Relaxed structures: KIrS2

In KIrS2, every K atom was replaced by Rb or Cs. Each began in the structure of KIrS2, and the atoms and the lattice relaxed within its symmetry.

KIrS2 (P-3m1), relaxed in MS1 (VASP):
{"group": "P-3m1", "cell": {"a": 3.688, "c": 6.939}, "sites": [["Ir", "1b", 0, 0, 0.5], ["K", "1a", 0, 0, 0], ["S", "2d", "1/3", "2/3", 0.3393]]}

KIrS2 (P-3m1), relaxed in r2SCAN+SOC (our DFT code):
{"group": "P-3m1", "cell": {"a": 3.685, "c": 6.931}, "sites": [["Ir", "1b", 0, 0, 0.5], ["K", "1a", 0, 0, 0], ["S", "2d", "1/3", "2/3", 0.3349]]}

KIrS2 (P-3m1), relaxed in LDA (SIESTA):
{"group": "P-3m1", "cell": {"a": 3.639, "c": 6.745}, "sites": [["Ir", "1b", 0, 0, 0.5], ["K", "1a", 0, 0, 0], ["S", "2d", "1/3", "2/3", 0.3342]]}

RbIrS2 (P-3m1), relaxed in r2SCAN (our DFT code):
{"group": "P-3m1", "cell": {"a": 3.703, "c": 7.224}, "sites": [["Ir", "1b", 0, 0, 0.5], ["Rb", "1a", 0, 0, 0], ["S", "2d", "1/3", "2/3", 0.3438]]}

RbIrS2 (P-3m1), relaxed in AM05 (ABINIT):
{"group": "P-3m1", "cell": {"a": 3.7, "c": 7.142}, "sites": [["Ir", "1b", 0, 0, 0.5], ["Rb", "1a", 0, 0, 0], ["S", "2d", "1/3", "2/3", 0.3477]]}

RbIrS2 (P-3m1), relaxed in MS1 (VASP):
{"group": "P-3m1", "cell": {"a": 3.709, "c": 7.231}, "sites": [["Ir", "1b", 0, 0, 0.5], ["Rb", "1a", 0, 0, 0], ["S", "2d", "1/3", "2/3", 0.3475]]}

RbIrS2 (P-3m1), relaxed in r2SCAN+SOC (our DFT code):
{"group": "P-3m1", "cell": {"a": 3.705, "c": 7.234}, "sites": [["Ir", "1b", 0, 0, 0.5], ["Rb", "1a", 0, 0, 0], ["S", "2d", "1/3", "2/3", 0.3434]]}

RbIrS2 (P-3m1), relaxed in LDA (SIESTA):
{"group": "P-3m1", "cell": {"a": 3.658, "c": 7.03}, "sites": [["Ir", "1b", 0, 0, 0.5], ["Rb", "1a", 0, 0, 0], ["S", "2d", "1/3", "2/3", 0.3427]]}

CsIrS2 (P-3m1), relaxed in PBEsol (our DFT code):
{"group": "P-3m1", "cell": {"a": 3.718, "c": 7.377}, "sites": [["Cs", "1a", 0, 0, 0], ["Ir", "1b", 0, 0, 0.5], ["S", "2d", "1/3", "2/3", 0.3538]]}

CsIrS2 (P-3m1), relaxed in AM05 (ABINIT):
{"group": "P-3m1", "cell": {"a": 3.728, "c": 7.424}, "sites": [["Cs", "1a", 0, 0, 0], ["Ir", "1b", 0, 0, 0.5], ["S", "2d", "1/3", "2/3", 0.3558]]}

CsIrS2 (P-3m1), relaxed in MS1 (VASP):
{"group": "P-3m1", "cell": {"a": 3.74, "c": 7.544}, "sites": [["Cs", "1a", 0, 0, 0], ["Ir", "1b", 0, 0, 0.5], ["S", "2d", "1/3", "2/3", 0.3563]]}

CsIrS2 (P-3m1), relaxed in r2SCAN+SOC (our DFT code):
{"group": "P-3m1", "cell": {"a": 3.735, "c": 7.558}, "sites": [["Cs", "1a", 0, 0, 0], ["Ir", "1b", 0, 0, 0.5], ["S", "2d", "1/3", "2/3", 0.3525]]}

CsIrS2 (P-3m1), relaxed in LDA (SIESTA):
{"group": "P-3m1", "cell": {"a": 3.681, "c": 7.313}, "sites": [["Cs", "1a", 0, 0, 0], ["Ir", "1b", 0, 0, 0.5], ["S", "2d", "1/3", "2/3", 0.3511]]}

RbIrS2 (P-3m1), held on the lattice of KIrS2, relaxed in r2SCAN (our DFT code):
{"group": "P-3m1", "cell": {"a": 3.684, "c": 6.922}, "sites": [["Ir", "1b", 0, 0, 0.5], ["Rb", "1a", 0, 0, 0], ["S", "2d", "1/3", "2/3", 0.3396]]}

RbIrS2 (P-3m1), held on the lattice of KIrS2, relaxed in PBEsol (our DFT code):
{"group": "P-3m1", "cell": {"a": 3.674, "c": 6.818}, "sites": [["Ir", "1b", 0, 0, 0.5], ["Rb", "1a", 0, 0, 0], ["S", "2d", "1/3", "2/3", 0.3412]]}

RbIrS2 (P-3m1), held on the lattice of KIrS2, relaxed in AM05 (ABINIT):
{"group": "P-3m1", "cell": {"a": 3.679, "c": 6.857}, "sites": [["Ir", "1b", 0, 0, 0.5], ["Rb", "1a", 0, 0, 0], ["S", "2d", "1/3", "2/3", 0.3433]]}

RbIrS2 (P-3m1), held on the lattice of KIrS2, relaxed in MS1 (VASP):
{"group": "P-3m1", "cell": {"a": 3.688, "c": 6.939}, "sites": [["Ir", "1b", 0, 0, 0.5], ["Rb", "1a", 0, 0, 0], ["S", "2d", "1/3", "2/3", 0.3433]]}

RbIrS2 (P-3m1), held on the lattice of KIrS2, relaxed in r2SCAN+SOC (our DFT code):
{"group": "P-3m1", "cell": {"a": 3.685, "c": 6.931}, "sites": [["Ir", "1b", 0, 0, 0.5], ["Rb", "1a", 0, 0, 0], ["S", "2d", "1/3", "2/3", 0.3392]]}

RbIrS2 (P-3m1), held on the lattice of KIrS2, relaxed in LDA (SIESTA):
{"group": "P-3m1", "cell": {"a": 3.639, "c": 6.745}, "sites": [["Ir", "1b", 0, 0, 0.5], ["Rb", "1a", 0, 0, 0], ["S", "2d", "1/3", "2/3", 0.3384]]}
